Relaxed structures: In3AsS2

In In3AsS2, a fraction x of the S atoms was replaced by Se. Every composition used one cell of 12 atoms with 4 of these sites, and the atoms and the lattice relaxed.

In3AsS2 (C2/m), relaxed in PBEsol:
{"group": "C2/m", "cell": {"a": 6.832, "b": 11.92, "c": 3.956, "beta": 125.29}, "sites": [["As", "2d", 0, 0.5, 0.5], ["In", "2a", 0, 0, 0], ["In", "4g", 0, 0.3344, 0], ["S", "4h", 0, 0.1761, 0.5]]}

In3AsS2 (C2/m), relaxed in HSE06:
{"group": "C2/m", "cell": {"a": 6.894, "b": 12.093, "c": 3.941, "beta": 124.74}, "sites": [["As", "2d", 0, 0.5, 0.5], ["In", "2a", 0, 0, 0], ["In", "4g", 0, 0.3353, 0], ["S", "4h", 0, 0.1822, 0.5]]}

In6As2SeS3 (C2), relaxed in r2SCAN:
{"group": "C2", "cell": {"a": 6.94, "b": 12.127, "c": 6.922, "beta": 109.39}, "sites": [["As", "2a", 0, 0.7506, 0], ["As", "2b", 0, 0.2503, 0.5], ["In", "4c", 0.2439, 0.4146, 0.754], ["In", "4c", 0.2461, 0.5885, 0.2476], ["In", "4c", 0.2471, 0.2453, 0.248], ["S", "2a", 0, 0.073, 0], ["S", "2a", 0, 0.4297, 0], ["S", "2b", 0, 0.5734, 0.5], ["Se", "2b", 0, 0.9262, 0.5]]}

In3AsSeS (C2), relaxed in PBEsol:
{"group": "C2", "cell": {"a": 6.925, "b": 12.054, "c": 4.011, "beta": 125.38}, "sites": [["As", "2a", 0, 0.5009, 0], ["In", "2b", 0, 0.3411, 0.5], ["In", "2b", 0, 0.6658, 0.5], ["In", "2b", 0, 0.9917, 0.5], ["S", "2a", 0, 0.8263, 0], ["Se", "2a", 0, 0.1743, 0]]}

In3AsSeS (C2), relaxed in r2SCAN:
{"group": "C2", "cell": {"a": 6.97, "b": 12.187, "c": 4.037, "beta": 125.28}, "sites": [["As", "2b", 0, 0.5005, 0.5], ["In", "2a", 0, 0.3416, 0], ["In", "2a", 0, 0.6647, 0], ["In", "2a", 0, 0.9917, 0], ["S", "2b", 0, 0.825, 0.5], ["Se", "2b", 0, 0.1765, 0.5]]}

In6As2Se3S (C2), relaxed in r2SCAN:
{"group": "C2", "cell": {"a": 7.024, "b": 12.255, "c": 7.012, "beta": 109.22}, "sites": [["As", "2a", 0, 0.75, 0], ["As", "2b", 0, 0.2497, 0.5], ["In", "4c", 0.2437, 0.4083, 0.7537], ["In", "4c", 0.2461, 0.5886, 0.2474], ["In", "4c", 0.2463, 0.2539, 0.2472], ["S", "2a", 0, 0.4252, 0], ["Se", "2a", 0, 0.0745, 0], ["Se", "2b", 0, 0.5746, 0.5], ["Se", "2b", 0, 0.9243, 0.5]]}
